Relaxed structures: Si8CGe7

The amount of Sb in Si8CGe7 was varied, by putting it in place of one Ge atom (site 2 of 4) in cells of 32 and 16 atoms. In each cell the atoms and the lattice relaxed.

Si8CGe7 (Amm2), relaxed in PBE (CP2K):
{"group": "Amm2", "cell": {"a": 3.864, "b": 15.402, "c": 10.894}, "sites": [["C", "2a", 0, 0, 0.2468], ["Ge", "2a", 0, 0, 0.7475], ["Ge", "4d", 0, 0.2488, 0.2504], ["Ge", "4e", 0.5, 0.1184, 0.0161], ["Ge", "4e", 0.5, 0.1212, 0.4844], ["Si", "2b", 0.5, 0, 0.3406], ["Si", "2b", 0.5, 0, 0.876], ["Si", "4d", 0, 0.1055, 0.1479], ["Si", "4d", 0, 0.1246, 0.6147], ["Si", "4e", 0.5, 0.2429, 0.881]]}

Sb substituting for Ge (site 2 of 4) in Si8CGe7 (Amm2), 7.14% Sb, relaxed in r2SCAN (VASP):
{"group": "Imm2", "cell": {"a": 7.754, "b": 15.265, "c": 10.767}, "sites": [["C", "2a", 0, 0, 0.2499], ["C", "2b", 0, 0.5, 0.7503], ["Ge", "2b", 0, 0.5, 0.2447], ["Ge", "4d", 0, 0.2484, 0.2512], ["Ge", "4d", 0, 0.2521, 0.7522], ["Ge", "8e", 0.2464, 0.3802, 0.9808], ["Ge", "8e", 0.2491, 0.3794, 0.5208], ["Sb", "2a", 0, 0, 0.7479], ["Si", "4c", 0.2338, 0.5, 0.3856], ["Si", "4c", 0.2498, 0, 0.3328], ["Si", "4d", 0, 0.1048, 0.1491], ["Si", "4d", 0, 0.1333, 0.6039], ["Si", "4d", 0, 0.374, 0.1137], ["Si", "4d", 0, 0.3948, 0.6508], ["Si", "8e", 0.2498, 0.2575, 0.3805]]}

Sb substituting for Ge (site 2 of 4) in Si8CGe7 (Amm2), 7.14% Sb, relaxed in PBEsol (GPAW):
{"group": "Imm2", "cell": {"a": 7.762, "b": 15.28, "c": 10.765}, "sites": [["C", "2a", 0, 0, 0.2515], ["C", "2b", 0, 0.5, 0.7518], ["Ge", "2b", 0, 0.5, 0.244], ["Ge", "4d", 0, 0.2485, 0.2511], ["Ge", "4d", 0, 0.2518, 0.7523], ["Ge", "8e", 0.2463, 0.381, 0.9793], ["Ge", "8e", 0.2493, 0.3796, 0.5223], ["Sb", "2a", 0, 0, 0.7477], ["Si", "4c", 0.2342, 0.5, 0.3854], ["Si", "4c", 0.2499, 0, 0.33], ["Si", "4d", 0, 0.1043, 0.1507], ["Si", "4d", 0, 0.133, 0.603], ["Si", "4d", 0, 0.3738, 0.1126], ["Si", "4d", 0, 0.3953, 0.6521], ["Si", "8e", 0.2496, 0.258, 0.3811]]}

Sb substituting for Ge (site 2 of 4) in Si8CGe7 (Amm2), 7.14% Sb, relaxed in PBE (CP2K):
{"group": "Imm2", "cell": {"a": 7.841, "b": 15.422, "c": 10.877}, "sites": [["C", "2a", 0, 0, 0.2497], ["C", "2b", 0, 0.5, 0.7501], ["Ge", "2b", 0, 0.5, 0.2445], ["Ge", "4d", 0, 0.2483, 0.2515], ["Ge", "4d", 0, 0.2522, 0.7526], ["Ge", "8e", 0.2462, 0.3806, 0.9803], ["Ge", "8e", 0.2492, 0.3796, 0.5214], ["Sb", "2a", 0, 0, 0.7479], ["Si", "4c", 0.2337, 0.5, 0.3857], ["Si", "4c", 0.2498, 0, 0.3309], ["Si", "4d", 0, 0.1042, 0.1497], ["Si", "4d", 0, 0.1333, 0.6034], ["Si", "4d", 0, 0.3739, 0.1133], ["Si", "4d", 0, 0.3954, 0.6513], ["Si", "8e", 0.2497, 0.2575, 0.381]]}

Sb substituting for Ge (site 2 of 4) in Si8CGe7 (Amm2), 14.3% Sb, relaxed in r2SCAN (VASP):
16
Lattice="3.8992 0 0 0 7.6456 5.4226 0 -7.6456 5.4226" pbc="T T T"
Si 0 -1.6 1.647
Si 0 1.6 1.647
Ge 0 -3.783 2.74
C 0 0 2.722
Ge 0 3.783 2.74
Si 1.95 0 3.563
Si 1.95 -3.949 4.121
Si 1.95 3.949 4.121
Ge 1.95 -1.829 5.18
Ge 1.95 1.829 5.18
Ge 1.95 -5.767 5.69
Ge 1.95 5.767 5.69
Si 0 -2.066 6.542
Si 0 2.066 6.542
Sb 0 0 8.079
Si 1.95 0 9.713

Sb substituting for Ge (site 2 of 4) in Si8CGe7 (Amm2), 14.3% Sb, relaxed in PBEsol (GPAW):
16
Lattice="3.9004 0 0 0 7.6476 5.4172 0 -7.6476 5.4172" pbc="T T T"
Si 0 -1.592 1.658
Si 0 1.592 1.658
Ge 0 -3.785 2.74
C 0 0 2.734
Ge 0 3.785 2.74
Si 1.95 0 3.528
Si 1.95 -3.954 4.126
Si 1.95 3.954 4.126
Ge 1.95 -1.812 5.161
Ge 1.95 1.812 5.161
Ge 1.95 -5.769 5.699
Ge 1.95 5.769 5.699
Si 0 -2.064 6.527
Si 0 2.064 6.527
Sb 0 0 8.064
Si 1.95 0 9.695

Sb substituting for Ge (site 2 of 4) in Si8CGe7 (Amm2), 14.3% Sb, relaxed in PBE (CP2K):
16
Lattice="3.9482 0 0 0 7.7306 5.4698 0 -7.7306 5.4698" pbc="T T T"
Si 0 -1.606 1.667
Si 0 1.606 1.667
C 0 0 2.745
Ge 0 -3.822 2.77
Ge 0 3.822 2.77
Si 1.974 0 3.569
Si 1.974 -3.99 4.162
Si 1.974 3.99 4.162
Ge 1.974 -1.842 5.219
Ge 1.974 1.842 5.219
Ge 1.974 -5.833 5.747
Ge 1.974 5.833 5.747
Si 0 -2.092 6.594
Si 0 2.092 6.594
Sb 0 0 8.147
Si 1.974 0 9.796
